Tetragonal Nb8CuAg3 from first principles

Nb8CuAg3 was modelled from Nb2Cu (P4/nmm) by replacing 75% of the Cu by Ag in an ordered pattern.

We optimised the atoms and lattice with plane-wave PBEsol, keeping the symmetry. For comparison we relaxed it with the machine-learned potential PET-OMAD-S and r2SCAN.

Computing times, on virtual CPUs of a shared AMD EPYC server
Method | k-points | One run
PBEsol | 7×7×7 | 91 s on 1 CPU
r2SCAN | 7×7×7 | 75 s on 1 CPU
PET-OMAD-S | n/a | under 1 s on 1 CPU
One run is the wall time to compute the 12-atom cell from scratch, at fixed geometry with those k-points, plus any analysis of its bands, orbitals and charges, which differs between methods.

The density of states is a broadened average over interpolated bands, and can be 20% or more from the value at the Fermi level itself.

The crystal is tetragonal (I4mm). Its primitive cell in extended XYZ format, in Å:
12
Lattice="-3.3041 3.3041 0 -3.3041 -3.3041 0 3.3041 0 9.3027" pbc="T T T"
Ag -4.956 0 3.977
Ag -1.652 0 3.977
Ag 0 -1.652 5.368
Cu 0 1.652 5.424
Nb -4.956 0 0.779
Nb -1.652 0 0.779
Nb 0 1.652 8.481
Nb 0 -1.652 8.505
Nb 1.652 0 6.898
Nb -1.652 0 6.898
Nb -3.304 -1.652 2.381
Nb -3.304 1.652 2.349

Property | PBEsol | PET-OMAD-S | r2SCAN
Formation energy (eV/atom) | 0.109 | 0.111 | 0.123
Volume per atom (Å³) | 16.93 | 16.92 | 17.38
Bulk modulus (GPa) | 172 | 152 | 163
Density of states within 0.4 eV of E_F (states/eV per atom) | 0.84 | n/a | 0.79
Shear modulus (GPa) | 30 | 37 | 28
Debye temperature from elasticity (K) | 237 | 263 | 231

It has no band gap in PBEsol, and the states at the Fermi level are mainly Nb d.

At 0 K, PBEsol finds no imaginary vibration at the zone centre. In PBEsol it is unstable against its elements.